Trigonal LiNbS3 from first principles

The starting structure is that of LiTaO3 (R3c), with Ta replaced by Nb and O replaced by S.

How was it computed?
VASP relaxed the cell in PBE, with PBE PAW potentials (Li_sv, S, Nb_sv), a 520 eV cutoff, Gaussian smearing of 0.02 eV. That geometry also served for the hybrid HSE06@PBE (GPAW) and PBEsol (GPAW). A copy was also relaxed with the machine-learned potential SevenNet-l3i5.

Computing times, on virtual CPUs of a shared server
Method | k-points | One run
PBE (VASP) | 5×5×5 | not given
PBEsol (GPAW) | 5×5×5 | 88 s on 2 CPUs
HSE06@PBE (GPAW) | 3×3×3 | 93 s on 2 CPUs
SevenNet-l3i5 | n/a | under 1 s on 1 CPU
One run is the wall time to compute the 10-atom cell from scratch, at fixed geometry with those k-points, plus any analysis of its bands, orbitals and charges, which differs between methods.

The formation energy's elemental references include the S8 molecule. In PBE, the conduction edge lies off the points of symmetry and was only roughly located, which at times puts the electron mass 10% or more off.

Where are the atoms?
Trigonal, R3c (No. 161, hexagonal axes), with a = 6.319 Å, c = 17.017 Å
Li 6a (0, 0, 0.2039)
S 18b (0.0034, 0.3646, 0.2691)
Nb 6a (0, 0, 0.0005)

Li has 6 S at 2.55 to 2.64 Å; Nb has 6 S at 2.32 to 2.65 Å.

What is known of its stability?
At 0 K, PBE finds it unstable against strain.

What does the calculation predict?
Band gap (eV): PBE gives 0.84, HSE06@PBE gives 1.76, PBEsol gives 0.79
Formation energy (eV/atom): PBE gives −0.927, SevenNet-l3i5 gives −0.914
Volume per atom (Å³): PBE gives 19.62, SevenNet-l3i5 gives 19.65
Harmonic-mean electron mass (m_e): PBE gives 0.642, PBEsol gives 0.583
Harmonic-mean hole mass (m_e): PBE gives 0.78, PBEsol gives 0.76
Highest TO phonon at Γ (cm⁻¹): PBE gives 437, SevenNet-l3i5 gives 433

In PBE the gap is indirect; the valence edge is mainly S p; the conduction edge is mainly Nb d.